Crystal record: Cu4CoNiSn2 (Amm2)

Cu4CoNiSn2 was built from Cu2NiSn (Cmcm; itself made from Cu3Sn by substitution) by making a 1 + 1 superlattice of Ni and Co (001) planes ({0001} on the underlying hexagonal axes).

How was it computed?
Structure relaxed by PBE in the program VASP. Relaxed separately: the machine-learned potential SevenNet-0.

Computing times, on virtual CPUs of a shared server
Method | k-points | One run
PBE (VASP) | 8×7×7 | 82 s on 4 CPUs
r2SCAN (VASP) | 8×7×7 | 6 min on 4 CPUs
SevenNet-0 | n/a | under 1 s on 1 CPU
One run is the wall time to compute the 8-atom cell from scratch, at fixed geometry with those k-points, plus any analysis of its bands, orbitals and charges, which differs between methods.

The density of states is a broadened average over interpolated bands, and can be 20% or more from the value at the Fermi level itself. The properties listed below are for a state with no moment on Co or Ni.

Where are the atoms?
The crystal is orthorhombic (Amm2). Its primitive cell in extended XYZ format, in Å:
8
Lattice="0 0 -4.321 2.6245 -4.6667 0 -5.4975 -0.0204 0" pbc="T T T"
Co -1.42 -0.799 -3.241
Ni -1.486 -3.907 -1.08
Cu 0.015 -1.442 -1.08
Cu 1.4 -3.905 -1.08
Cu -4.267 -0.774 -3.241
Cu -2.878 -3.244 -3.241
Sn -2.72 -1.53 -1.08
Sn -0.136 -3.148 -3.241

What does the calculation predict?
Property | Method and value
Formation energy (eV/atom) | PBE gives 0.003, SevenNet-0 gives −0.021
Volume per atom (Å³) | PBE gives 13.89, SevenNet-0 gives 13.82
Bulk modulus (GPa) | SevenNet-0 gives 131
Density of states within 0.4 eV of E_F (states/eV per atom) | PBE gives 0.58

It has no band gap in PBE.

What is known of its stability?
At 0 K, SevenNet-0 finds no imaginary vibration in a supercell of 64 atoms.